Relaxed structures: PdAl2

Films of PdAl2 with (111) faces were cut to different thicknesses. Each has the bulk's composition, and bare surfaces. The in-plane lattice was held at the bulk's, and all atoms relaxed.

The (111) surface of PdAl2 (Fm-3m), 6.9 Å film, relaxed in PBE (VASP):
6
Lattice="4.2026 0 0 -2.1013 3.6396 0 0 0 18.1472" pbc="T T F"
Al 0 0 6.792
Pd 0 2.426 7.378
Al 2.101 1.213 8.227
Al 0 2.426 9.921
Pd 2.101 1.213 10.769
Al 0 0 11.355

The (111) surface of PdAl2 (Fm-3m), 10.3 Å film, relaxed in PBE (VASP):
9
Lattice="4.2026 0 0 -2.1013 3.6396 0 0 0 21.5786" pbc="T T F"
Al 0 0 6.791
Pd 0 2.426 7.392
Al 2.101 1.213 8.222
Al 0 2.426 9.931
Pd 2.101 1.213 10.789
Al 0 0 11.647
Al 2.101 1.213 13.357
Pd 0 0 14.186
Al 0 2.426 14.787

The (111) surface of PdAl2 (Fm-3m), 13.7 Å film, relaxed in PBE (VASP):
12
Lattice="4.2026 0 0 -2.1013 3.6396 0 0 0 25.0101" pbc="T T F"
Al 0 0 6.759
Pd 0 2.426 7.348
Al 2.101 1.213 8.216
Al 0 2.426 9.903
Pd 2.101 1.213 10.775
Al 0 0 11.657
Al 2.101 1.213 13.353
Pd 0 0 14.235
Al 0 2.426 15.107
Al 0 0 16.794
Pd 0 2.426 17.662
Al 2.101 1.213 18.251

The (111) surface of PdAl2 (Fm-3m), 17.2 Å film, relaxed in PBE (VASP):
15
Lattice="4.2026 0 0 -2.1013 3.6396 0 0 0 28.4416" pbc="T T F"
Al 0 0 6.838
Pd 0 2.426 7.406
Al 2.101 1.213 8.218
Al 0 2.426 9.951
Pd 2.101 1.213 10.777
Al 0 0 11.659
Al 2.101 1.213 13.356
Pd 0 0 14.221
Al 0 2.426 15.086
Al 0 0 16.782
Pd 0 2.426 17.665
Al 2.101 1.213 18.49
Al 0 2.426 20.223
Pd 2.101 1.213 21.036
Al 0 0 21.603
